Sr3LaV2O9 (P63/mmc)

The starting structure is that of Ba3LaRu2O9 (P63/mmc), with Ru replaced by V, and Ba replaced by Sr.

Method
VASP relaxed the atoms and the lattice in PBE+U, with PBE PAW potentials (O, V_pv, Sr_sv, La), a 520 eV cutoff, Gaussian smearing of 0.05 eV, U = 3.25 eV on V d and 5×5×2 k-points along the computed cell's own vectors. r2SCAN was run once at that geometry, with no U, from the same starting spins. The spins are collinear and spin–orbit coupling is left out, so no moment has an orbital part. An atom's moment is the part within a sphere round it, so the atoms' moments needn't add up to the cell's. In a test, a search of spin orders like the one below ended with antiparallel spins for three in four known antiferromagnets, and with parallel ones for seven in eight ferromagnets.

Computing times, on virtual CPUs of a shared server
Method | k-points | Work | Runs | Total CPU time
PBE+U (VASP) | 5×5×2 | 1 cell of 30 atoms, relaxed | 6 | 5.4 h
r2SCAN (VASP) | 5×5×2 | 1 cell of 30 atoms, fixed geometry | 1 | 2.3 h
A total includes any relaxation, mostly from another method's geometry, and further runs for band edges, spin states, other properties or references, whose cells and meshes can differ.

A machine-learned potential finds that the relaxed structure, once disturbed, distorts and gains about 32 meV per atom or more. The PBE+U formation energy is against the pure elements, each relaxed by the same method but with no U on V. It includes the fitted corrections of Wang et al. (2021) that the Materials Project uses: −0.687 eV for each O and −1.700 eV for each V. In a test on known compounds, such values lay typically 0.05 eV per atom from measured enthalpies, and over 0.18 in one case of ten. It doesn't show whether the crystal is stable against other compounds.

Structure
The crystal is hexagonal, P63/mmc (No. 194), with a = 5.755 Å, c = 15.452 Å. These and the sites are of the conventional cell, and the computed one has 30 atoms.

Element | Site | Position | Spin moment in PBE+U (μB) | Spin moment in r2SCAN (μB)
O | 6h | 0.0198, 0.5099, 1/4 | 0.01 | 0.02
O | 12k | 0.1738, 0.3475, 0.1044 | −0.01 | −0.01
V | 4f | 1/3, 2/3, 0.1639 | 0.48 | 0.44
Sr | 4f | 2/3, 1/3, 0.1338 | 0.00 | 0.00
Sr | 2b | 0, 0, 1/4 | 0.00 | 0.00
La | 2a | 0, 0, 0 | 0.01 | 0.01

Results
Net spin moment of the 30-atom cell: PBE+U gives 2.00 μB, r2SCAN gives 2.00 μB
Formation energy: PBE+U gives −3.019 eV/atom
Volume: PBE+U gives 14.78 Å³ per atom

In PBE+U the state given has parallel spins, and a gap at the computed k-points. Its spins started with sizes of 3 μB on V. The crystal was first relaxed from a start with parallel spins, and two other patterns of signs were then tried at that geometry. The first state is the one given. The nearest other had antiparallel spins that cancel, and lay within 1 meV per atom of V of it, above or below. So small a difference leaves the true order open. The relaxation kept the symmetry of the atoms and their starting spins. Any distortions of under 0.02 Å were then averaged out.